Relaxed structures: SnCu

A uniaxial stress strained SnCu along [0001]. Positive strain is tensile. The atoms and the rest of the lattice relaxed, so that the only stress is the imposed one.

SnCu (P63/mmc), relaxed in PW91 (SIESTA):
{"group": "P6_3/mmc", "cell": {"a": 4.216, "c": 5.072}, "sites": [["Cu", "2a", 0, 0, 0], ["Sn", "2c", "1/3", "2/3", 0.25]]}

SnCu (P63/mmc), -2% uniaxial strain along [0001], relaxed in PBEsol (our DFT code):
{"group": "P6_3/mmc", "cell": {"a": 4.139, "c": 4.881}, "sites": [["Cu", "2a", 0, 0, 0], ["Sn", "2c", "1/3", "2/3", 0.25]]}

SnCu (P63/mmc), -2% uniaxial strain along [0001], relaxed in LDA (Quantum ESPRESSO) (doubtful):
{"group": "P6_3/mmc", "cell": {"a": 4.092, "c": 4.828}, "sites": [["Cu", "2a", 0, 0, 0], ["Sn", "2c", "1/3", "2/3", 0.25]]}

SnCu (P63/mmc), -2% uniaxial strain along [0001], relaxed in PW91 (SIESTA):
{"group": "P6_3/mmc", "cell": {"a": 4.24, "c": 4.97}, "sites": [["Cu", "2a", 0, 0, 0], ["Sn", "2c", "1/3", "2/3", 0.25]]}

SnCu (P63/mmc), -1% uniaxial strain along [0001], relaxed in PBEsol (our DFT code):
{"group": "P6_3/mmc", "cell": {"a": 4.128, "c": 4.931}, "sites": [["Cu", "2a", 0, 0, 0], ["Sn", "2c", "1/3", "2/3", 0.25]]}

SnCu (P63/mmc), -1% uniaxial strain along [0001], relaxed in LDA (Quantum ESPRESSO) (doubtful):
{"group": "P6_3/mmc", "cell": {"a": 4.083, "c": 4.877}, "sites": [["Cu", "2a", 0, 0, 0], ["Sn", "2c", "1/3", "2/3", 0.25]]}

SnCu (P63/mmc), -1% uniaxial strain along [0001], relaxed in PW91 (SIESTA):
{"group": "P6_3/mmc", "cell": {"a": 4.229, "c": 5.021}, "sites": [["Cu", "2a", 0, 0, 0], ["Sn", "2c", "1/3", "2/3", 0.25]]}

SnCu (P63/mmc), +1% uniaxial strain along [0001], relaxed in PBEsol (our DFT code):
{"group": "P6_3/mmc", "cell": {"a": 4.107, "c": 5.03}, "sites": [["Cu", "2a", 0, 0, 0], ["Sn", "2c", "1/3", "2/3", 0.25]]}

SnCu (P63/mmc), +1% uniaxial strain along [0001], relaxed in LDA (Quantum ESPRESSO) (doubtful):
{"group": "P6_3/mmc", "cell": {"a": 4.06, "c": 4.976}, "sites": [["Cu", "2a", 0, 0, 0], ["Sn", "2c", "1/3", "2/3", 0.25]]}

SnCu (P63/mmc), +1% uniaxial strain along [0001], relaxed in PW91 (SIESTA):
{"group": "P6_3/mmc", "cell": {"a": 4.204, "c": 5.122}, "sites": [["Cu", "2a", 0, 0, 0], ["Sn", "2c", "1/3", "2/3", 0.25]]}

SnCu (P63/mmc), +2% uniaxial strain along [0001], relaxed in PBEsol (our DFT code):
{"group": "P6_3/mmc", "cell": {"a": 4.096, "c": 5.08}, "sites": [["Cu", "2a", 0, 0, 0], ["Sn", "2c", "1/3", "2/3", 0.25]]}

SnCu (P63/mmc), +2% uniaxial strain along [0001], relaxed in LDA (Quantum ESPRESSO) (doubtful):
{"group": "P6_3/mmc", "cell": {"a": 4.05, "c": 5.025}, "sites": [["Cu", "2a", 0, 0, 0], ["Sn", "2c", "1/3", "2/3", 0.25]]}

SnCu (P63/mmc), +2% uniaxial strain along [0001], relaxed in r2SCAN (our DFT code):
{"group": "P6_3/mmc", "cell": {"a": 4.117, "c": 5.112}, "sites": [["Cu", "2a", 0, 0, 0], ["Sn", "2c", "1/3", "2/3", 0.25]]}

SnCu (P63/mmc), +2% uniaxial strain along [0001], relaxed in PW91 (SIESTA):
{"group": "P6_3/mmc", "cell": {"a": 4.193, "c": 5.173}, "sites": [["Cu", "2a", 0, 0, 0], ["Sn", "2c", "1/3", "2/3", 0.25]]}

SnCu (P63/mmc), +2% uniaxial strain along [0001], other dimensions held, relaxed in PBEsol (our DFT code):
{"group": "P6_3/mmc", "cell": {"a": 4.118, "c": 5.08}, "sites": [["Cu", "2a", 0, 0, 0], ["Sn", "2c", "1/3", "2/3", 0.25]]}

SnCu (P63/mmc), +2% uniaxial strain along [0001], other dimensions held, relaxed in LDA (Quantum ESPRESSO) (doubtful):
{"group": "P6_3/mmc", "cell": {"a": 4.071, "c": 5.025}, "sites": [["Cu", "2a", 0, 0, 0], ["Sn", "2c", "1/3", "2/3", 0.25]]}

SnCu (P63/mmc), +2% uniaxial strain along [0001], other dimensions held, relaxed in PW91 (SIESTA):
{"group": "P6_3/mmc", "cell": {"a": 4.216, "c": 5.173}, "sites": [["Cu", "2a", 0, 0, 0], ["Sn", "2c", "1/3", "2/3", 0.25]]}
